Trigonal Ti2Ni2Cu2Al9 from first principles

The starting structure is that of Al3Ni2 (P-3m1), with 1/3 of the Ni replaced by Ti and 1/3 of the Ni replaced by Cu in one ordered arrangement.

How was it computed?
We optimised the atoms and lattice with plane-wave PBEsol, keeping the symmetry. For comparison we relaxed it with the machine-learned potential PET-OMat-S.

Computing times, on virtual CPUs of a shared Intel Xeon (Granite Rapids) server
Method | k-points | One run
PBEsol | 9×9×2 | 1.7 min on 1 CPU
r2SCAN | 9×9×2 | 84 s on 1 CPU
PET-OMat-S | n/a | under 1 s on 1 CPU
One run is the wall time to compute the 15-atom cell from scratch, at fixed geometry with those k-points, plus any analysis of its bands, orbitals and charges, which differs between methods.

The density of states is a broadened average over interpolated bands, and can be 20% or more from the value at the Fermi level itself. The properties listed below are for a state with no moment on Ni. The k-mesh alone can make changes of about 3% in the density of states, so its trend here is hardly resolved.

Where are the atoms?
The crystal is trigonal, P3m1 (No. 156), with a = 4.100 Å, c = 15.749 Å. Its sites are Al 1a (0, 0, 0.0258), 1b (1/3, 2/3, 0.1975), 1c (2/3, 1/3, 0.1169), 1a (0, 0, 0.3646), 1b (1/3, 2/3, 0.5527), 1c (2/3, 1/3, 0.4631), 1a (0, 0, 0.6525), 1b (1/3, 2/3, 0.8636), 1c (2/3, 1/3, 0.7764); Ti 1c (2/3, 1/3, 0.2859), 1c (2/3, 1/3, 0.9484); Ni 1b (1/3, 2/3, 0.0308), 1c (2/3, 1/3, 0.6197); Cu 1b (1/3, 2/3, 0.3956), 1b (1/3, 2/3, 0.7062).

What is known of its stability?
At 0 K, PET-OMat-S finds a vibration that is very soft or unstable.

What does the calculation predict?
Property | PBEsol | PET-OMat-S
Formation energy (eV/atom) | −0.283 | −0.285
Volume per atom (Å³) | 15.28 | 15.66
Bulk modulus (GPa) | 113 | 104
Density of states within 0.4 eV of E_F (states/eV per atom) | 0.47 | n/a

It has no band gap in PBEsol, and the states at the Fermi level are mainly Ti d and Al p. The force field EAM disagrees on the volume per atom, giving 16.93 Å³.